Crystal record: Sc2PtO2 (I4/mmm)

Sc2PtO2 was derived from La2PtO2 (I4/mmm) by replacing La by Sc.

Method
We optimised the atoms and lattice with plane-wave r2SCAN in VASP, keeping the symmetry. For comparison we relaxed it with PBEsol (VASP) and the machine-learned potential SevenNet-l3i5.

Computing times, on virtual CPUs of a shared Intel Xeon server
Method | k-points | One run
r2SCAN (VASP) | 9×9×9 | not given
r2SCAN (GPAW) | 9×9×9 | 9.9 min on 8 CPUs
PBEsol (VASP) | 9×9×9 | not given
MS2 (VASP) | 9×9×9 | not given
TASK (VASP) | 9×9×9 | not given
HSE06 (VASP) | 8×8×8 | not given
SevenNet-l3i5 | n/a | under 1 s on 1 CPU
One run is the wall time to compute the 5-atom cell from scratch, at fixed geometry with those k-points, plus any analysis of its bands, orbitals and charges, which differs between methods. HSE06 (VASP) takes its exact exchange from every second k-point along each axis.

A machine-learned potential finds that this structure, once disturbed, distorts and gains at least 60 meV per atom. The density of states is a broadened average over interpolated bands, and can be 20% or more from the value at the Fermi level itself.

Properties
Formation energy (eV/atom): r2SCAN gives −2.723, PBEsol gives −2.530, SevenNet-l3i5 gives −2.423
Volume per atom (Å³): r2SCAN gives 14.35, PBEsol gives 14.00, SevenNet-l3i5 gives 14.47
Bulk modulus (GPa): SevenNet-l3i5 gives 109
Density of states at E_F (states/eV per atom): r2SCAN gives 0.03, PBEsol gives 0.04
Highest phonon at Γ (cm⁻¹): PBEsol gives 637, SevenNet-l3i5 gives 585

It has no band gap in r2SCAN. It has none in HSE06 either. With 12×12×12 k-points in place of 9×9×9, r2SCAN gives a density of states at E_F of 0.13 states/eV per atom.

Stability
At 0 K, PBEsol finds no imaginary vibration at the zone centre, though SevenNet-l3i5 finds it unstable, with imaginary vibration in a supercell of 40 atoms (down to 60i cm⁻¹).

Structure
The crystal is tetragonal (I4/mmm). Its primitive cell in POSCAR format:
Sc2PtO2
1.0
-3.5397 0 0
0 3.5397 0
1.7699 -1.7699 -5.7254
O Sc Pt
2 2 1
Direct
0.75 0.25 0.5
0.25 0.75 0.5
0.6584 0.6584 0.3167
0.3416 0.3416 0.6833
0 0 0